Relaxed structures: Al2O3

Biaxial strain was applied to Al2O3 in the (001) plane. Positive strain is tensile. The atoms and the rest of the lattice relaxed, so that the only stress is the imposed one.

Al2O3 (C2/m), -2% biaxial strain in the (001) plane, relaxed in PBE (VASP):
{"group": "C2/m", "cell": {"a": 11.69, "b": 2.882, "c": 5.732, "beta": 103.93}, "sites": [["Al", "4i", 0.0946, 0, 0.8007], ["Al", "4i", 0.1575, 0.5, 0.3188], ["O", "4i", 0.0064, 0.5, 0.7469], ["O", "4i", 0.1647, 0, 0.1114], ["O", "4i", 0.1721, 0, 0.5635]]}

Al2O3 (C2/m), -1% biaxial strain in the (001) plane, relaxed in PBE (VASP):
{"group": "C2/m", "cell": {"a": 11.809, "b": 2.912, "c": 5.698, "beta": 103.94}, "sites": [["Al", "4i", 0.0921, 0, 0.798], ["Al", "4i", 0.1578, 0.5, 0.3177], ["O", "4i", 0.0055, 0.5, 0.7443], ["O", "4i", 0.1622, 0, 0.1099], ["O", "4i", 0.1729, 0, 0.5657]]}

Al2O3 (C2/m), +1% biaxial strain in the (001) plane, relaxed in PBE (VASP):
{"group": "C2/m", "cell": {"a": 12.047, "b": 2.971, "c": 5.647, "beta": 104.15}, "sites": [["Al", "4i", 0.0885, 0, 0.7936], ["Al", "4i", 0.1578, 0.5, 0.3162], ["O", "4i", 0.0046, 0.5, 0.7411], ["O", "4i", 0.1582, 0, 0.1085], ["O", "4i", 0.1742, 0, 0.5693]]}

Al2O3 (C2/m), +2% biaxial strain in the (001) plane, relaxed in PBE (VASP):
{"group": "C2/m", "cell": {"a": 12.167, "b": 3.0, "c": 5.626, "beta": 104.29}, "sites": [["Al", "4i", 0.0871, 0, 0.792], ["Al", "4i", 0.1576, 0.5, 0.3158], ["O", "4i", 0.0045, 0.5, 0.7402], ["O", "4i", 0.1566, 0, 0.1084], ["O", "4i", 0.1747, 0, 0.571]]}

Al2O3 (C2/m), +2% biaxial strain in the (001) plane, other dimensions held, relaxed in PBE (VASP):
{"group": "C2/m", "cell": {"a": 12.167, "b": 3.0, "c": 5.677, "beta": 104.3}, "sites": [["Al", "4i", 0.0878, 0, 0.7931], ["Al", "4i", 0.1573, 0.5, 0.3161], ["O", "4i", 0.0051, 0.5, 0.7404], ["O", "4i", 0.1562, 0, 0.1089], ["O", "4i", 0.1747, 0, 0.571]]}
